Relaxed structures: Si3N4

A uniaxial stress strained Si3N4 along [0001]. Positive strain is tensile. The atoms and the rest of the lattice relaxed, so that the only stress is the imposed one.

Si3N4 (P63/m), -1.6% uniaxial strain along [0001], relaxed in PBE (VASP):
{"group": "P6_3/m", "cell": {"a": 7.683, "c": 2.879}, "sites": [["N", "2d", "1/3", "2/3", 0.75], ["N", "6h", 0.0292, 0.3299, 0.25], ["Si", "6h", 0.1752, 0.4069, 0.75]]}

Si3N4 (P63/m), -0.8% uniaxial strain along [0001], relaxed in PBE (VASP):
{"group": "P6_3/m", "cell": {"a": 7.672, "c": 2.902}, "sites": [["N", "2d", "1/3", "2/3", 0.75], ["N", "6h", 0.03, 0.3299, 0.25], ["Si", "6h", 0.1751, 0.4065, 0.75]]}

Si3N4 (P63/m), +0.8% uniaxial strain along [0001], relaxed in PBE (VASP):
{"group": "P6_3/m", "cell": {"a": 7.65, "c": 2.949}, "sites": [["N", "2d", "1/3", "2/3", 0.75], ["N", "6h", 0.0316, 0.33, 0.25], ["Si", "6h", 0.1749, 0.4057, 0.75]]}

Si3N4 (P63/m), +1.6% uniaxial strain along [0001], relaxed in PBE (VASP):
{"group": "P6_3/m", "cell": {"a": 7.639, "c": 2.972}, "sites": [["N", "2d", "1/3", "2/3", 0.75], ["N", "6h", 0.0324, 0.33, 0.25], ["Si", "6h", 0.1749, 0.4053, 0.75]]}

Si3N4 (P63/m), +1.6% uniaxial strain along [0001], other dimensions held, relaxed in PBE (VASP):
{"group": "P6_3/m", "cell": {"a": 7.661, "c": 2.972}, "sites": [["N", "2d", "1/3", "2/3", 0.75], ["N", "6h", 0.0325, 0.3301, 0.25], ["Si", "6h", 0.1753, 0.4054, 0.75]]}
